Relaxed structures: BaSrTi2O6

In BaSrTi2O6, every Sr atom was replaced by Ca or Pb. Each began in the structure of BaSrTi2O6, and the atoms and the lattice relaxed within its symmetry.

BaPbTi2O6 (P4mm), relaxed in PBE (VASP):
{"group": "P4mm", "cell": {"a": 3.933, "c": 8.733}, "sites": [["Ba", "1b", 0.5, 0.5, 0.1904], ["O", "1a", 0, 0, 0.2487], ["O", "1a", 0, 0, 0.7249], ["O", "2c", 0, 0.5, 0.4851], ["O", "2c", 0, 0.5, 0.9706], ["Pb", "1b", 0.5, 0.5, 0.6809], ["Ti", "1a", 0, 0, 0.4537], ["Ti", "1a", 0, 0, 0.93]]}
